Relaxed structures: WMoS4

One point defect at a time was put into WMoS4: S vacancy (site 3 of 4); W vacancy; F interstitial. The perfect cell has 24 atoms. Its lattice was held, and the atoms relaxed.

A neutral S vacancy (site 3 of 4) in WMoS4 (R3m), 24-atom cell, relaxed in PBE+D3(BJ) (GPAW):
{"group": "R3m", "cell": {"a": 6.309, "c": 36.074}, "sites": [["Mo", "3a", 0, 0, 0.9995], ["Mo", "9b", 0, 0.5, 0.9998], ["S", "3a", 0, 0, 0.1225], ["S", "3a", 0, 0, 0.6232], ["S", "3a", 0, 0, 0.7098], ["S", "9b", 0.0006, 0.5003, 0.7097], ["S", "9b", 0.0013, 0.5006, 0.2102], ["S", "9b", 0.1675, 0.335, 0.9564], ["S", "9b", 0.1695, 0.3389, 0.4568], ["W", "3a", 0, 0, 0.5001], ["W", "9b", 0.1713, 0.3425, 0.8333]]}

A neutral F interstitial in WMoS4 (R3m), 24-atom cell, relaxed in PBE+D3(BJ) (GPAW):
{"group": "R3m", "cell": {"a": 6.309, "c": 36.074}, "sites": [["F", "3a", 0, 0, 0.9129], ["Mo", "3a", 0, 0, 0.4939], ["Mo", "9b", 0.0005, 0.5003, 0.4959], ["S", "3a", 0, 0, 0.1202], ["S", "3a", 0, 0, 0.2063], ["S", "3a", 0, 0, 0.6274], ["S", "3a", 0, 0, 0.7141], ["S", "9b", 0.0071, 0.5035, 0.2049], ["S", "9b", 0.1667, 0.3334, 0.0478], ["S", "9b", 0.1675, 0.3349, 0.9612], ["S", "9b", 0.1688, 0.3376, 0.4526], ["W", "3a", 0, 0, 0.0045], ["W", "9b", 0.0013, 0.5007, 0.0046]]}
